Crystal record: In8Al2AsPSb8 (C222)

In8Al2AsPSb8 was modelled from In4AlPSb4 (I-4m2; itself made from InSb by substitution) by replacing 50% of the P by As in an ordered pattern.

How was it computed?
We optimised the atoms and lattice with plane-wave HSE06 in VASP, keeping the symmetry. For comparison we relaxed it with r2SCAN (VASP).

Computing times, on virtual CPUs of a shared Intel Xeon server
Method | k-points | One run
HSE06 (VASP) | 2×2×2 | 16 min on 16 CPUs
r2SCAN (VASP) | 3×3×3 | 2.8 min on 12 CPUs
MS-B86bl (VASP) | 3×3×3 | 2.9 min on 12 CPUs
M06-SX (VASP) | 2×2×2 | 11 min on 16 CPUs
One run is the wall time to compute the 20-atom cell from scratch, at fixed geometry with those k-points, plus any analysis of its bands, orbitals and charges, which differs between methods. Semilocal runs correct the energies, forces and stresses of HSE06 (VASP) for a coarse k-mesh, and a single run's time leaves them out.

Spin-orbit coupling is left out of the properties listed below, though the crystal holds Sb. The formation energy's elemental references include orthorhombic P. The HSE06 k-mesh is coarse, which can put its gap about 0.1 eV off.

What does the calculation predict?
Property | Method and value
Band gap (eV) | HSE06 gives 0.59, r2SCAN gives 0.32
Formation energy (eV/atom) | HSE06 gives −0.242, r2SCAN gives −0.249
Volume per atom (Å³) | HSE06 gives 32.14, r2SCAN gives 32.31

In HSE06 the valence edge is mainly Sb p; the conduction edge is mainly In s and Sb s. Local-orbital BLYP in the program SIESTA disagrees on the band gap, giving 0.00 eV. PBEsol in the program VASP disagrees on the band gap, giving 0.00 eV.

What is known of its stability?
At 0 K, the machine-learned potential PET-OMat-S finds no imaginary vibration in a supercell of 80 atoms.

Where are the atoms?
The crystal is orthorhombic (C222). Its primitive cell in fractional coordinates:
a, b, c = 6.357, 6.357, 16.219 Å; α, β, γ = 90°, 101.3°, 90°
Al 0.5 0.9986 0
Al 0 0.5014 0
As 0 0.25 0.5
P 0.5 0.75 0.5
In 0.7895 0.5052 0.5893
In 0.2997 0.9948 0.5893
In 0.9015 0.0018 0.8002
In 0.3987 0.4982 0.8002
In 0.6013 0.4982 0.1998
In 0.0985 0.0018 0.1998
In 0.7003 0.9948 0.4107
In 0.2105 0.5052 0.4107
Sb 0.2037 0.25 0.9075
Sb 0.703 0.75 0.906
Sb 0.7962 0.25 0.0925
Sb 0.297 0.75 0.094
Sb 0.4026 0.25 0.3053
Sb 0.9025 0.75 0.3051
Sb 0.5974 0.25 0.6947
Sb 0.0975 0.75 0.6949